Computed properties of Sr2IrPdN2 (Pmmm)

This crystal was derived from Sr2IrPtN2 (Pmmm) by replacing Pt by Pd.

Our DFT code relaxed the cell in r2SCAN, with our DFT code's soft PAW datasets, plane waves to 500 eV, Gaussian smearing of 0.1 eV. A copy was also relaxed with PBEsol (our DFT code).

Computing times, on virtual CPUs of a shared AMD EPYC server
Method | k-points | One run
r2SCAN (our DFT code) | 10×10×5 | 64 s on 1 CPU
PBEsol (our DFT code) | 10×10×5 | 40 s on 1 CPU
r2SCAN+rVV10 (VASP) | 10×10×5 | not given
SCAN+rVV10 (VASP) | 10×10×5 | not given
HSE06 (our DFT code) | 8×8×4 | 1.7 min on 4 CPUs
PBEsol+DMFT (w2dynamics) | 10×10×4 | not given
One run is the wall time to compute the 6-atom cell from scratch, at fixed geometry with those k-points, plus any analysis of its bands, orbitals and charges, which differs between methods. DMFT's k-points and times are for primitive cells, which can have fewer atoms, and one run covers its bands and all the iterations of its loop.

The plasma energy is the unscreened one, from the bands' slopes on the Fermi surface, which was sampled on a fine grid of its own, and not on the k-mesh. It is not the plasmon's energy, which is shifted by transitions between bands. Among metals that have been measured, Drude fits to optical data mostly come within 10% of such values for simple and noble metals. They are up to about 40% lower for transition metals and their compounds, and lower still for strongly correlated ones. The mean over directions is a root mean square. Spin-orbit coupling can matter with Ir: in tests on metals with 5d elements, it lowered the plasma energy by 5% typically and 17% at most. The resistivity is only the part that phonons cause in a perfect, ordered crystal, by the Boltzmann equation with harmonic phonons and no thermal expansion. In tests, half of 74 compounds measured 1.1 to 2 times r2SCAN's value, or 1.2 to 2.1 times PBEsol's, in part from their defects. A quarter measured more, carbides often several times as much, and a few about a third less than was computed. Spin-orbit coupling is left out, and can matter with Ir: in tests with Ta, W, Re, Ir and Pt, leaving it out put the resistivity 4 to 36% low. The mean over directions is the inverse of the mean conductivity, and is near a polycrystal's value.

Formation energy (eV/atom): r2SCAN gives −0.669, PBEsol gives −0.608
Volume per atom (Å³): r2SCAN gives 18.64, PBEsol gives 18.16
Resistivity from phonons at 300 K (mean over directions), in μΩ cm: r2SCAN gives 4.74, PBEsol gives 4.73
Drude plasma energy (mean over directions), in eV: r2SCAN gives 4.79, PBEsol gives 4.79

It has no band gap in r2SCAN, and the states at the Fermi level are mainly N p and Pd d. It has none in HSE06 either. Dynamical mean-field theory (PBEsol+DMFT in w2dynamics; U = 5.2 eV and J = 0.7 eV on Pd d; a static U of 6 eV on N p) describes the paramagnet at 600 K. Such results depend on U and J, and some true Mott insulators stay metals. The paramagnet is a Fermi liquid. It has a mass enhancement of 1.0 and no large unscreened d moment.

At 0 K, r2SCAN finds no imaginary vibration in a supercell of 192 atoms.

The crystal is orthorhombic (Pmmm). Its primitive cell in POSCAR format:
Sr2IrPdN2
1.0
3.7408 0 0
0 3.8951 0
0 0 7.6776
N Sr Ir Pd
2 2 1 1
Direct
0.5 0 0
0 0.5 0.5
0 0 0.2494
0 0 0.7506
0.5 0.5 0.5
0.5 0.5 0